Relaxed structures: Mg2TiIr5B2

In Mg2TiIr5B2, one B atom in 8 was replaced by C or N. All runs used one cell of 40 atoms, in which the atoms and the lattice relaxed.

C substituting for B in Mg2TiIr5B2 (P4/mbm), 1 in 8, relaxed in r2SCAN:
{"group": "Amm2", "cell": {"a": 5.875, "b": 13.402, "c": 13.374}, "sites": [["B", "2a", 0, 0, 0.1259], ["B", "2b", 0.5, 0, 0.1222], ["B", "2b", 0.5, 0, 0.8763], ["B", "4d", 0, 0.1231, 0.5001], ["B", "4e", 0.5, 0.1235, 0.4998], ["C", "2a", 0, 0, 0.8768], ["Ir", "4c", 0.2462, 0, 0.9989], ["Ir", "4c", 0.2504, 0, 0.4987], ["Ir", "8f", 0.2467, 0.1048, 0.8231], ["Ir", "8f", 0.2498, 0.178, 0.3939], ["Ir", "8f", 0.2504, 0.1765, 0.6067], ["Ir", "8f", 0.2507, 0.1064, 0.1767], ["Mg", "2a", 0, 0, 0.3225], ["Mg", "2a", 0, 0, 0.6742], ["Mg", "2b", 0.5, 0, 0.3221], ["Mg", "2b", 0.5, 0, 0.6767], ["Mg", "4d", 0, 0.1793, 0.0033], ["Mg", "4e", 0.5, 0.177, 0.0003], ["Ti", "4d", 0, 0.249, 0.2495], ["Ti", "4e", 0.5, 0.2495, 0.7505]]}

C substituting for B in Mg2TiIr5B2 (P4/mbm), 1 in 8, relaxed in PBEsol:
{"group": "Amm2", "cell": {"a": 5.852, "b": 13.355, "c": 13.329}, "sites": [["B", "2a", 0, 0, 0.1261], ["B", "2b", 0.5, 0, 0.1223], ["B", "2b", 0.5, 0, 0.8762], ["B", "4d", 0, 0.1234, 0.5001], ["B", "4e", 0.5, 0.1237, 0.4999], ["C", "2a", 0, 0, 0.8765], ["Ir", "4c", 0.2457, 0, 0.9989], ["Ir", "4c", 0.2504, 0, 0.4988], ["Ir", "8f", 0.2463, 0.1051, 0.8231], ["Ir", "8f", 0.2498, 0.1781, 0.3935], ["Ir", "8f", 0.2505, 0.1766, 0.6071], ["Ir", "8f", 0.2508, 0.1068, 0.1767], ["Mg", "2a", 0, 0, 0.3226], ["Mg", "2a", 0, 0, 0.6742], ["Mg", "2b", 0.5, 0, 0.3223], ["Mg", "2b", 0.5, 0, 0.6766], ["Mg", "4d", 0, 0.1791, 0.0029], ["Mg", "4e", 0.5, 0.1768, 0.0001], ["Ti", "4d", 0, 0.249, 0.2496], ["Ti", "4e", 0.5, 0.2495, 0.7506]]}

C substituting for B in Mg2TiIr5B2 (P4/mbm), 1 in 8, relaxed in HSE06:
{"group": "Amm2", "cell": {"a": 5.846, "b": 13.363, "c": 13.337}, "sites": [["B", "2a", 0, 0, 0.1258], ["B", "2b", 0.5, 0, 0.1222], ["B", "2b", 0.5, 0, 0.8765], ["B", "4d", 0, 0.1229, 0.5], ["B", "4e", 0.5, 0.1232, 0.4998], ["C", "2a", 0, 0, 0.8772], ["Ir", "4c", 0.2462, 0, 0.9988], ["Ir", "4c", 0.2503, 0, 0.4987], ["Ir", "8f", 0.2465, 0.1046, 0.8231], ["Ir", "8f", 0.2498, 0.1781, 0.3939], ["Ir", "8f", 0.2503, 0.1765, 0.6066], ["Ir", "8f", 0.2506, 0.1064, 0.1766], ["Mg", "2a", 0, 0, 0.3226], ["Mg", "2a", 0, 0, 0.6742], ["Mg", "2b", 0.5, 0, 0.3222], ["Mg", "2b", 0.5, 0, 0.6765], ["Mg", "4d", 0, 0.1792, 0.0032], ["Mg", "4e", 0.5, 0.1771, 0.0005], ["Ti", "4d", 0, 0.2491, 0.2495], ["Ti", "4e", 0.5, 0.2495, 0.7505]]}

N substituting for B in Mg2TiIr5B2 (P4/mbm), 1 in 8, relaxed in r2SCAN:
{"group": "Amm2", "cell": {"a": 5.879, "b": 13.41, "c": 13.383}, "sites": [["B", "2a", 0, 0, 0.1291], ["B", "2b", 0.5, 0, 0.122], ["B", "2b", 0.5, 0, 0.8764], ["B", "4d", 0, 0.1227, 0.5002], ["B", "4e", 0.5, 0.1232, 0.4996], ["Ir", "4c", 0.2489, 0, 0.9985], ["Ir", "4c", 0.2506, 0, 0.4979], ["Ir", "8f", 0.2494, 0.1781, 0.3939], ["Ir", "8f", 0.2505, 0.105, 0.8229], ["Ir", "8f", 0.2507, 0.1761, 0.6065], ["Ir", "8f", 0.2508, 0.1067, 0.1757], ["Mg", "2a", 0, 0, 0.3222], ["Mg", "2a", 0, 0, 0.6726], ["Mg", "2b", 0.5, 0, 0.3212], ["Mg", "2b", 0.5, 0, 0.6752], ["Mg", "4d", 0, 0.1807, 0.005], ["Mg", "4e", 0.5, 0.1781, 0.0014], ["N", "2a", 0, 0, 0.8792], ["Ti", "4d", 0, 0.2482, 0.2492], ["Ti", "4e", 0.5, 0.2485, 0.7513]]}

N substituting for B in Mg2TiIr5B2 (P4/mbm), 1 in 8, relaxed in PBEsol:
{"group": "Amm2", "cell": {"a": 5.856, "b": 13.362, "c": 13.335}, "sites": [["B", "2a", 0, 0, 0.1289], ["B", "2b", 0.5, 0, 0.1219], ["B", "2b", 0.5, 0, 0.8764], ["B", "4d", 0, 0.123, 0.5002], ["B", "4e", 0.5, 0.1235, 0.4997], ["Ir", "4c", 0.2478, 0, 0.9987], ["Ir", "4c", 0.2505, 0, 0.498], ["Ir", "8f", 0.2495, 0.1782, 0.3935], ["Ir", "8f", 0.2498, 0.1052, 0.823], ["Ir", "8f", 0.2507, 0.1763, 0.607], ["Ir", "8f", 0.2509, 0.107, 0.176], ["Mg", "2a", 0, 0, 0.3223], ["Mg", "2a", 0, 0, 0.6728], ["Mg", "2b", 0.5, 0, 0.3214], ["Mg", "2b", 0.5, 0, 0.6754], ["Mg", "4d", 0, 0.1802, 0.0045], ["Mg", "4e", 0.5, 0.1777, 0.0011], ["N", "2a", 0, 0, 0.8782], ["Ti", "4d", 0, 0.2483, 0.2492], ["Ti", "4e", 0.5, 0.2485, 0.7512]]}

N substituting for B in Mg2TiIr5B2 (P4/mbm), 1 in 8, relaxed in HSE06:
{"group": "Amm2", "cell": {"a": 5.846, "b": 13.369, "c": 13.347}, "sites": [["B", "2a", 0, 0, 0.1294], ["B", "2b", 0.5, 0, 0.122], ["B", "2b", 0.5, 0, 0.8766], ["B", "4d", 0, 0.1225, 0.4999], ["B", "4e", 0.5, 0.1229, 0.4995], ["Ir", "4c", 0.2481, 0, 0.9983], ["Ir", "4c", 0.2506, 0, 0.4978], ["Ir", "8f", 0.2495, 0.1785, 0.394], ["Ir", "8f", 0.2496, 0.1046, 0.8233], ["Ir", "8f", 0.2505, 0.1758, 0.6066], ["Ir", "8f", 0.2507, 0.1068, 0.1755], ["Mg", "2a", 0, 0, 0.3225], ["Mg", "2a", 0, 0, 0.672], ["Mg", "2b", 0.5, 0, 0.3213], ["Mg", "2b", 0.5, 0, 0.6748], ["Mg", "4d", 0, 0.1809, 0.0053], ["Mg", "4e", 0.5, 0.1783, 0.0017], ["N", "2a", 0, 0, 0.8788], ["Ti", "4d", 0, 0.2482, 0.2492], ["Ti", "4e", 0.5, 0.2487, 0.751]]}
